Hf2Sn2S3Te3Se2 (Pm)

This crystal was derived from Hf2Sn2S3Se5 (Pm; itself made from HfSe2 by substitution) by replacing 60% of the Se by Te in an ordered pattern.

Method
The geometry is from r2SCAN+D3(BJ) (VASP, 450 eV cutoff) under symmetry constraints. Single-point runs followed with LDA (GPAW). Values from PBE+D3(BJ) (VASP) follow a separate relaxation.

Computing times, on virtual CPUs of a shared server
Method | k-points | One run
r2SCAN+D3(BJ) (VASP) | 5×9×3 | not given
r2SCAN+D3(BJ) (GPAW) | 5×9×3 | 8 min on 8 CPUs
PBE+D3(BJ) (VASP) | 5×9×3 | not given
LDA (GPAW) | 5×9×3 | 3.1 min on 8 CPUs
r2SCAN+rVV10 (VASP) | 5×9×3 | not given
One run is the wall time to compute the 12-atom cell from scratch, at fixed geometry with those k-points, plus any analysis of its bands, orbitals and charges, which differs between methods.

The density of states is a broadened average over interpolated bands, and can be 20% or more from the value at the Fermi level itself. The formation energy's elemental references include the S8 molecule.

Structure
data_Hf2Sn2S3Te3Se2
_symmetry_space_group_name_H-M 'Pm'
_symmetry_Int_Tables_number 6
_cell_length_a 6.762
_cell_length_b 3.742
_cell_length_c 13.051
_cell_angle_alpha 90
_cell_angle_beta 92.93
_cell_angle_gamma 90
loop_
_atom_site_label
_atom_site_fract_x
_atom_site_fract_y
_atom_site_fract_z
S1 0.3345 0 0.8754
S2 0.8314 0.5 0.8864
S3 0.8058 0.5 0.3998
Se1 0.1906 0.5 0.6222
Se2 0.2141 0.5 0.1057
Te1 0.3027 0 0.3594
Te2 0.6602 0 0.6454
Te3 0.6713 0 0.1288
Sn1 0.0017 0 0.0014
Sn2 0.9894 0 0.5108
Hf1 0.501 0.5 0.9689
Hf2 0.4974 0.5 0.4958

Stability
Its r2SCAN+D3(BJ) energy of mixing from Hf2Sn2S3Se5 and Hf2Sn2S3Te5 in the Pm structure is +9 meV/atom.

Properties
Property | Method and value
Formation energy (eV/atom) | r2SCAN+D3(BJ) gives −0.846, PBE+D3(BJ) gives −0.733
Volume per atom (Å³) | r2SCAN+D3(BJ) gives 27.48, PBE+D3(BJ) gives 26.64
Density of states within 0.4 eV of E_F (states/eV per atom) | r2SCAN+D3(BJ) gives 0.18, PBE+D3(BJ) gives 0.24, LDA gives 0.25

It has no band gap in r2SCAN+D3(BJ), and the states at the Fermi level are mainly Hf d, Sn s and Te p.